Relaxed structures: GaAl

The crystal structure of GaAl was changed from Cm to CuPt type or CsCl type. The composition was held, and the atoms and the lattice relaxed within each structure's symmetry.

GaAl (Cm), relaxed in PBEsol (GPAW):
{"group": "Cm", "cell": {"a": 9.56, "b": 2.97, "c": 7.879, "beta": 114.67}, "sites": [["Al", "2a", 0.1685, 0.5, 0.8359], ["Al", "2a", 0.3306, 0, 0.6658], ["Al", "2a", 0.3356, 0, 0.1673], ["Ga", "2a", 0.167, 0.5, 0.332], ["Ga", "2a", 0.4987, 0.5, 0.9946], ["Ga", "2a", 0.4996, 0.5, 0.5044]]}

GaAl (R-3m), relaxed in PBEsol (GPAW):
{"group": "R-3m", "cell": {"a": 2.879, "c": 14.189}, "sites": [["Al", "3a", 0, 0, 0], ["Ga", "3b", 0, 0, 0.5]]}
